Crystal record: ReSSe (Imm2)

ReSSe was built from MoSSe (Imm2; itself made from MoS2 by substitution) by replacing Mo by Re.

PBE+D3(BJ): plane-wave DFT (VASP), gave the structure
r2SCAN: meta-GGA DFT (VASP), at the PBE+D3(BJ) geometry

Computing times, on virtual CPUs of a shared server
Method | k-points | One run
PBE+D3(BJ) (VASP) | 9×9×9 | 6.1 min on 16 CPUs
r2SCAN (VASP) | 9×9×9 | 17 min on 16 CPUs
One run is the wall time to compute the 12-atom cell from scratch, at fixed geometry with those k-points, plus any analysis of its bands, orbitals and charges, which differs between methods.

A machine-learned potential finds that this structure, once disturbed, distorts and gains at least 49 meV per atom. The density of states is a broadened average over interpolated bands, and can be 20% or more from the value at the Fermi level itself. The formation energy's elemental references include the S8 molecule. The spins were started parallel, and another order may lie lower.

Property | PBE+D3(BJ) | r2SCAN
Formation energy (eV/atom) | −0.287 | n/a
Spin moment per atom (μB) | 0.09 | 0.13
Volume per atom (Å³) | 18.59 | n/a
Density of states within 0.4 eV of E_F (states/eV per atom) | 0.56 | 0.41

It has no band gap in PBE+D3(BJ), and the states at the Fermi level are mainly Re d.

{"space_group": "Imm2 (No. 44)", "abc_angstrom": [3.138, 24.405, 5.824], "angles": [90, 90, 90], "sites": [["S", "4d", 0, 0.3102, 0.6541], ["S", "4d", 0, 0.4311, 0.3382], ["Se", "4d", 0, 0.0611, 0.3552], ["Se", "4d", 0, 0.1812, 0.6539], ["Re", "2b", 0.5, 0, 0.123], ["Re", "4d", 0, 0.2499, 0.3279], ["Re", "2a", 0, 0, 0.7184]]}